Relaxed structures: Ga5Al3N7P

The amount of Fe in Ga5Al3N7P was varied, by putting it in place of one Ga atom (site 2 of 5) in cells of 48 and 16 atoms. In each cell the atoms and the lattice relaxed.

Ga5Al3N7P (P3m1), relaxed in SOGGA11 (VASP):
{"group": "P3m1", "cell": {"a": 3.222, "c": 21.328}, "sites": [["Al", "1b", "1/3", "2/3", 0.2541], ["Al", "1b", "1/3", "2/3", 0.49], ["Al", "1b", "1/3", "2/3", 0.7257], ["Ga", "1a", 0, 0, 0.137], ["Ga", "1a", 0, 0, 0.3713], ["Ga", "1a", 0, 0, 0.6079], ["Ga", "1a", 0, 0, 0.8947], ["Ga", "1b", "1/3", "2/3", 0.0164], ["N", "1a", 0, 0, 0.0452], ["N", "1a", 0, 0, 0.2795], ["N", "1a", 0, 0, 0.516], ["N", "1b", "1/3", "2/3", 0.1659], ["N", "1b", "1/3", "2/3", 0.4014], ["N", "1b", "1/3", "2/3", 0.6379], ["N", "1b", "1/3", "2/3", 0.9239], ["P", "1a", 0, 0, 0.783]]}

Ga5Al3N7P (P3m1), relaxed in LDA (GPAW):
{"group": "P3m1", "cell": {"a": 3.223, "c": 21.343}, "sites": [["Al", "1b", "1/3", "2/3", 0.2545], ["Al", "1b", "1/3", "2/3", 0.4904], ["Al", "1b", "1/3", "2/3", 0.7264], ["Ga", "1a", 0, 0, 0.1364], ["Ga", "1a", 0, 0, 0.3721], ["Ga", "1a", 0, 0, 0.6082], ["Ga", "1a", 0, 0, 0.8935], ["Ga", "1b", "1/3", "2/3", 0.0151], ["N", "1a", 0, 0, 0.0443], ["N", "1a", 0, 0, 0.2799], ["N", "1a", 0, 0, 0.516], ["N", "1b", "1/3", "2/3", 0.1664], ["N", "1b", "1/3", "2/3", 0.4024], ["N", "1b", "1/3", "2/3", 0.6388], ["N", "1b", "1/3", "2/3", 0.9227], ["P", "1a", 0, 0, 0.7829]]}

Fe substituting for Ga (site 2 of 5) in Ga5Al3N7P (P3m1), 6.67% Fe, spin-polarized, relaxed in r2SCAN (VASP):
{"group": "P31m", "cell": {"a": 5.586, "c": 21.31}, "sites": [["Al", "3c", 0, 0.3319, 0.4907], ["Al", "3c", 0, 0.3332, 0.2546], ["Al", "3c", 0, 0.3353, 0.7258], ["Fe", "1a", 0, 0, 0.6086], ["Ga", "1a", 0, 0, 0.1364], ["Ga", "1a", 0, 0, 0.3727], ["Ga", "1a", 0, 0, 0.8935], ["Ga", "2b", "1/3", "2/3", 0.1364], ["Ga", "2b", "1/3", "2/3", 0.3722], ["Ga", "2b", "1/3", "2/3", 0.6082], ["Ga", "2b", "1/3", "2/3", 0.894], ["Ga", "3c", 0, 0.3331, 0.0154], ["N", "1a", 0, 0, 0.044], ["N", "1a", 0, 0, 0.2799], ["N", "1a", 0, 0, 0.5145], ["N", "2b", "1/3", "2/3", 0.0439], ["N", "2b", "1/3", "2/3", 0.2797], ["N", "2b", "1/3", "2/3", 0.5163], ["N", "3c", 0, 0.333, 0.9228], ["N", "3c", 0, 0.3333, 0.1654], ["N", "3c", 0, 0.3343, 0.4015], ["N", "3c", 0, 0.3438, 0.6397], ["P", "1a", 0, 0, 0.7828], ["P", "2b", "1/3", "2/3", 0.784]]}

Fe substituting for Ga (site 2 of 5) in Ga5Al3N7P (P3m1), 6.67% Fe, spin-polarized, relaxed in PBEsol (VASP):
{"group": "P31m", "cell": {"a": 5.571, "c": 21.335}, "sites": [["Al", "3c", 0, 0.6662, 0.2753], ["Al", "3c", 0, 0.6669, 0.7452], ["Al", "3c", 0, 0.6683, 0.5094], ["Fe", "1a", 0, 0, 0.3922], ["Ga", "1a", 0, 0, 0.1053], ["Ga", "1a", 0, 0, 0.6273], ["Ga", "1a", 0, 0, 0.8635], ["Ga", "2b", "1/3", "2/3", 0.1052], ["Ga", "2b", "1/3", "2/3", 0.3924], ["Ga", "2b", "1/3", "2/3", 0.6279], ["Ga", "2b", "1/3", "2/3", 0.8634], ["Ga", "3c", 0, 0.6667, 0.9841], ["N", "1a", 0, 0, 0.4856], ["N", "1a", 0, 0, 0.7199], ["N", "1a", 0, 0, 0.9559], ["N", "2b", "1/3", "2/3", 0.4838], ["N", "2b", "1/3", "2/3", 0.7202], ["N", "2b", "1/3", "2/3", 0.9558], ["N", "3c", 0, 0.6571, 0.3613], ["N", "3c", 0, 0.6657, 0.5988], ["N", "3c", 0, 0.6668, 0.8347], ["N", "3c", 0, 0.6668, 0.0766], ["P", "1a", 0, 0, 0.2158], ["P", "2b", "1/3", "2/3", 0.2154]]}

Fe substituting for Ga (site 2 of 5) in Ga5Al3N7P (P3m1), 6.67% Fe, spin-polarized, relaxed in SOGGA11 (VASP):
{"group": "P31m", "cell": {"a": 5.571, "c": 21.329}, "sites": [["Al", "3c", 0, 0.3319, 0.4899], ["Al", "3c", 0, 0.3332, 0.2544], ["Al", "3c", 0, 0.3345, 0.7242], ["Fe", "1a", 0, 0, 0.6068], ["Ga", "1a", 0, 0, 0.1374], ["Ga", "1a", 0, 0, 0.3719], ["Ga", "1a", 0, 0, 0.8956], ["Ga", "2b", "1/3", "2/3", 0.1373], ["Ga", "2b", "1/3", "2/3", 0.3714], ["Ga", "2b", "1/3", "2/3", 0.6074], ["Ga", "2b", "1/3", "2/3", 0.896], ["Ga", "3c", 0, 0.3329, 0.0168], ["N", "1a", 0, 0, 0.0451], ["N", "1a", 0, 0, 0.2792], ["N", "1a", 0, 0, 0.5128], ["N", "2b", "1/3", "2/3", 0.0449], ["N", "2b", "1/3", "2/3", 0.2789], ["N", "2b", "1/3", "2/3", 0.5157], ["N", "3c", 0, 0.333, 0.9243], ["N", "3c", 0, 0.3333, 0.1656], ["N", "3c", 0, 0.3346, 0.4007], ["N", "3c", 0, 0.345, 0.639], ["P", "1a", 0, 0, 0.7838], ["P", "2b", "1/3", "2/3", 0.7846]]}

Fe substituting for Ga (site 2 of 5) in Ga5Al3N7P (P3m1), 20% Fe, spin-polarized, relaxed in r2SCAN (VASP):
16
Lattice="3.2188 0 0 -1.6094 -2.7875 0 0 0 -21.4096" pbc="T T T"
N 0 -1.858 -19.784
Ga 0 0 -19.169
P 0 0 -16.809
Al 0 -1.858 -15.526
N 0 -1.858 -13.719
Fe 0 0 -12.991
N 0 0 -10.999
Al 0 -1.858 -10.478
N 0 -1.858 -8.57
Ga 0 0 -7.96
N 0 0 -5.977
Al 0 -1.858 -5.452
N 0 -1.858 -3.544
Ga 0 0 -2.934
N 0 0 -0.954
Ga 0 -1.858 -0.353

Fe substituting for Ga (site 2 of 5) in Ga5Al3N7P (P3m1), 20% Fe, spin-polarized, relaxed in PBEsol (VASP):
16
Lattice="3.1957 0 0 -1.5978 -2.7675 0 0 0 -21.447" pbc="T T T"
N 0 -1.845 -19.833
Ga 0 0 -19.221
P 0 0 -16.85
Al 0 -1.845 -15.496
N 0 -1.845 -13.67
Fe 0 0 -13.001
N 0 0 -11.028
Al 0 -1.845 -10.511
N 0 -1.845 -8.591
Ga 0 0 -7.983
N 0 0 -6
Al 0 -1.845 -5.472
N 0 -1.845 -3.554
Ga 0 0 -2.947
N 0 0 -0.967
Ga 0 -1.845 -0.367

Fe substituting for Ga (site 2 of 5) in Ga5Al3N7P (P3m1), 20% Fe, spin-polarized, relaxed in SOGGA11 (VASP):
16
Lattice="3.1983 0 0 -1.5992 -2.7698 0 0 0 -21.4253" pbc="T T T"
N 0 -1.847 -19.823
Ga 0 0 -19.226
P 0 0 -16.842
Al 0 -1.847 -15.492
N 0 -1.847 -13.682
Fe 0 0 -12.99
N 0 0 -11.002
Al 0 -1.847 -10.487
N 0 -1.847 -8.572
Ga 0 0 -7.959
N 0 0 -5.973
Al 0 -1.847 -5.454
N 0 -1.847 -3.548
Ga 0 0 -2.946
N 0 0 -0.968
Ga 0 -1.847 -0.37

Fe substituting for Ga (site 2 of 5) in Ga5Al3N7P (P3m1), 20% Fe, spin-polarized, relaxed in LDA (GPAW) (doubtful):
16
Lattice="3.1878 0 0 -1.5939 -2.7607 0 0 0 -21.0556" pbc="T T T"
N 0 -1.84 -19.38
Ga 0 0 -18.749
P 0 0 -16.379
Al 0 -1.84 -15.07
N 0 -1.84 -13.208
Fe 0 0 -12.876
N 0 0 -10.954
Al 0 -1.84 -10.478
N 0 -1.84 -8.574
Ga 0 0 -7.941
N 0 0 -5.954
Al 0 -1.84 -5.431
N 0 -1.84 -3.532
Ga 0 0 -2.902
N 0 0 -0.922
Ga 0 -1.84 -0.304
